Relaxed structures: MoW2O9

In MoW2O9, every O atom was replaced by S or Se. Each began in the structure of MoW2O9, and the atoms and the lattice relaxed within its symmetry.

MoW2O9 (Cmmm), unstable to distortion according to a learned potential, relaxed in r2SCAN:
{"group": "Cmmm", "cell": {"a": 7.383, "b": 12.775, "c": 3.795}, "sites": [["Mo", "2b", 0, 0.5, 0], ["O", "2c", 0, 0.5, 0.5], ["O", "4f", 0.25, 0.25, 0.5], ["O", "4i", 0, 0.2141, 0], ["O", "8p", 0.178, 0.3928, 0], ["W", "4e", 0.25, 0.25, 0]]}

MoW2S9 (Cmmm), unstable to distortion according to a learned potential, relaxed in r2SCAN:
{"group": "Cmmm", "cell": {"a": 9.069, "b": 15.702, "c": 4.659}, "sites": [["Mo", "2b", 0, 0.5, 0], ["S", "2c", 0, 0.5, 0.5], ["S", "4f", 0.25, 0.25, 0.5], ["S", "4i", 0, 0.2109, 0], ["S", "8p", 0.1803, 0.3926, 0], ["W", "4e", 0.25, 0.25, 0]]}

MoW2Se9 (Cmmm), unstable to distortion according to a learned potential, relaxed in r2SCAN:
{"group": "Cmmm", "cell": {"a": 9.542, "b": 16.524, "c": 4.906}, "sites": [["Mo", "2b", 0, 0.5, 0], ["Se", "2c", 0, 0.5, 0.5], ["Se", "4f", 0.25, 0.25, 0.5], ["Se", "4i", 0, 0.2077, 0], ["Se", "8p", 0.183, 0.3934, 0], ["W", "4e", 0.25, 0.25, 0]]}
